Relaxed structures: In2Ga2P3As

One point defect at a time was put into In2Ga2P3As: As vacancy; As interstitial; O interstitial. The perfect cell has 32 atoms. Its lattice was held, and the atoms relaxed.

In2Ga2P3As (Fmm2), relaxed in r2SCAN:
{"group": "Fmm2", "cell": {"a": 8.064, "b": 8.091, "c": 11.536}, "sites": [["As", "4a", 0, 0, 0.8854], ["Ga", "8c", 0, 0.2441, 0.5019], ["In", "8d", 0.2446, 0, 0.2478], ["P", "4a", 0, 0, 0.3859], ["P", "8b", 0.25, 0.25, 0.1147]]}

A neutral As vacancy in In2Ga2P3As (Fmm2), 32-atom cell, spin-polarized, relaxed in r2SCAN:
{"group": "Imm2", "cell": {"a": 8.091, "b": 16.128, "c": 11.536}, "sites": [["As", "2b", 0, 0.5, 0.3801], ["As", "4d", 0, 0.2504, 0.8836], ["Ga", "4c", 0.2231, 0.5, 0.0076], ["Ga", "4c", 0.2485, 0, 0.0004], ["Ga", "8e", 0.2444, 0.2498, 0.5009], ["In", "4d", 0, 0.0963, 0.2573], ["In", "4d", 0, 0.1212, 0.7482], ["In", "4d", 0, 0.365, 0.251], ["In", "4d", 0, 0.3758, 0.7419], ["P", "2a", 0, 0, 0.8867], ["P", "2b", 0, 0.5, 0.8791], ["P", "4d", 0, 0.2359, 0.3839], ["P", "8e", 0.2453, 0.124, 0.1147], ["P", "8e", 0.249, 0.375, 0.1145]]}

A neutral As vacancy in In2Ga2P3As (Fmm2), 32-atom cell, spin-polarized, relaxed in PBEsol:
{"group": "Imm2", "cell": {"a": 8.066, "b": 16.077, "c": 11.486}, "sites": [["As", "2a", 0, 0, 0.6191], ["As", "4d", 0, 0.2497, 0.1166], ["Ga", "4c", 0.2275, 0, 0.9963], ["Ga", "4c", 0.2473, 0.5, 0.9987], ["Ga", "8e", 0.2446, 0.2495, 0.4986], ["In", "4d", 0, 0.124, 0.2587], ["In", "4d", 0, 0.134, 0.7508], ["In", "4d", 0, 0.3789, 0.2523], ["In", "4d", 0, 0.4033, 0.738], ["P", "2a", 0, 0, 0.1222], ["P", "2b", 0, 0.5, 0.1134], ["P", "4d", 0, 0.2627, 0.6162], ["P", "8e", 0.2432, 0.3763, 0.8836], ["P", "8e", 0.2498, 0.1247, 0.8867]]}

A neutral As interstitial in In2Ga2P3As (Fmm2), 32-atom cell, spin-polarized, relaxed in r2SCAN:
33
Lattice="0 8.0907 0 8.0641 4.0454 5.7678 8.0641 4.0454 -5.7678" pbc="T T T"
As 8.011 4.099 -4.509
P 8.001 8.046 -4.519
In 10.019 7.938 -2.994
In 10.122 12.282 -2.985
In 6.008 4.028 -2.834
In 6.091 8.109 -2.838
As 8.848 10.12 -1.802
P 11.106 10.103 -1.801
P 1.96 6.07 -1.319
P 5.996 6.07 -1.329
P 10.03 6.068 -1.275
P 5.847 10.11 -1.31
P 14.16 10.122 -1.29
P 14.055 14.16 -1.314
Ga 3.889 1.966 -0.126
Ga 7.973 6.022 -0.011
Ga 3.974 6.116 -0.03
Ga 12.071 6.119 0
Ga 16.082 14.113 -0.014
Ga 12.288 10.075 0.152
Ga 7.66 10.164 0.231
As 4.017 3.991 1.23
P 4.023 8.138 1.227
P 7.95 4.086 1.389
As 7.971 8.057 1.394
P 12.084 8.074 1.367
As 12.068 12.164 1.379
In 10.081 8.12 2.901
In 9.97 12.11 2.901
In 5.97 4.076 2.96
In 5.895 8.069 2.951
P 10.005 6.07 4.367
Ga 8.064 6.125 5.66

A neutral As interstitial in In2Ga2P3As (Fmm2), 32-atom cell, spin-polarized, relaxed in PBEsol:
33
Lattice="0 8.0662 0 8.0385 4.0331 5.7428 8.0385 4.0331 -5.7428" pbc="T T T"
As 7.992 4.091 -4.486
P 7.982 8.019 -4.497
In 9.99 7.898 -2.968
In 10.101 12.262 -2.958
In 5.996 4.02 -2.816
In 6.085 8.08 -2.82
As 8.782 10.094 -1.864
P 11.09 10.069 -1.853
P 1.954 6.051 -1.309
P 5.975 6.052 -1.316
P 5.844 10.08 -1.307
P 14.09 10.09 -1.283
P 14.014 14.116 -1.301
P 10 6.05 -1.247
Ga 3.878 1.955 -0.138
Ga 7.944 6.002 -0.003
Ga 3.958 6.098 -0.024
Ga 12.039 6.102 0.011
Ga 16.034 14.069 -0.007
Ga 12.21 10.041 0.146
Ga 7.664 10.137 0.223
As 4.008 3.972 1.222
P 4.012 8.117 1.219
P 7.925 4.074 1.392
As 7.946 8.034 1.395
P 12.047 8.05 1.37
As 12.032 12.124 1.382
In 5.867 8.048 2.944
In 10.052 8.096 2.894
In 9.938 12.073 2.894
In 5.948 4.059 2.954
P 9.968 6.052 4.344
Ga 8.028 6.111 5.627

A neutral O interstitial in In2Ga2P3As (Fmm2), 32-atom cell, relaxed in r2SCAN:
33
Lattice="0 8.0907 0 8.0641 4.0454 5.7678 8.0641 4.0454 -5.7678" pbc="T T T"
Ga 8.069 6.105 -5.751
P 8.006 8.071 -4.405
As 8.083 12.115 -4.424
In 10.247 12.187 -2.984
In 6.021 4.023 -2.851
In 9.987 8.006 -2.836
In 6.014 8.052 -2.835
P 10.407 10.137 -1.537
P 1.964 2.023 -1.324
P 1.974 6.045 -1.288
P 6.006 6.028 -1.31
P 10.03 5.987 -1.29
P 5.928 10.099 -1.339
P 14.139 10.139 -1.256
P 14.06 14.128 -1.273
O 9.138 10.685 -0.752
Ga 3.966 1.999 -0.068
Ga 7.996 5.952 0.001
Ga 3.999 6.091 -0.007
Ga 12.043 6.068 0.019
Ga 12.177 10.035 0.013
Ga 16.091 14.085 0.015
Ga 7.672 10.188 0.235
P 4.12 8.124 1.226
As 3.976 4.022 1.342
As 8.051 8.047 1.337
P 12.099 8.058 1.338
As 12.005 12.092 1.362
P 7.891 4.088 1.479
In 6.004 8.076 2.935
In 10.117 8.097 2.916
In 9.947 12.105 2.946
In 5.951 4.065 3.04

A neutral O interstitial in In2Ga2P3As (Fmm2), 32-atom cell, relaxed in PBEsol:
33
Lattice="0 8.0662 0 8.0385 4.0331 5.7428 8.0385 4.0331 -5.7428" pbc="T T T"
Ga 8.055 6.092 -5.727
P 7.971 8.046 -4.384
As 8.062 12.078 -4.413
In 10.224 12.152 -2.985
In 6.005 4.01 -2.845
In 5.982 8.022 -2.827
In 9.934 7.986 -2.809
P 10.377 10.117 -1.528
P 1.965 2.018 -1.324
P 1.963 6.025 -1.286
P 5.981 6.006 -1.309
P 9.993 5.962 -1.29
P 5.919 10.066 -1.343
P 14.105 10.115 -1.252
P 14.01 14.084 -1.271
O 9.15 10.695 -0.683
Ga 3.96 2 -0.07
Ga 7.966 5.919 -0.003
Ga 11.999 6.045 0.014
Ga 3.982 6.072 -0.009
Ga 12.15 9.997 0.01
Ga 16.035 14.038 0.011
Ga 7.648 10.15 0.241
P 4.12 8.101 1.212
As 3.948 4.015 1.345
As 8.032 8.008 1.327
P 12.064 8.028 1.329
As 11.954 12.049 1.352
P 7.851 4.073 1.481
In 5.989 8.052 2.919
In 10.092 8.073 2.901
In 9.903 12.068 2.933
In 5.919 4.056 3.035
